Relaxed structures: Ba3ZrSn2O9

In Ba3ZrSn2O9, every Ba atom was replaced by Ca or Sr. Each began in the structure of Ba3ZrSn2O9, and the atoms and the lattice relaxed within its symmetry.

Sr3ZrSn2O9 (Cmmm), held on the lattice of Ba3ZrSn2O9, relaxed in PBE (VASP):
{"group": "Cmmm", "cell": {"a": 5.934, "b": 17.801, "c": 4.219}, "sites": [["O", "2d", 0, 0, 0.5], ["O", "4e", 0.25, 0.25, 0], ["O", "4j", 0, 0.331, 0.5], ["O", "8p", 0.2475, 0.4165, 0], ["Sn", "4i", 0, 0.3338, 0], ["Sr", "2c", 0, 0.5, 0.5], ["Sr", "4j", 0, 0.1712, 0.5], ["Zr", "2a", 0, 0, 0]]}
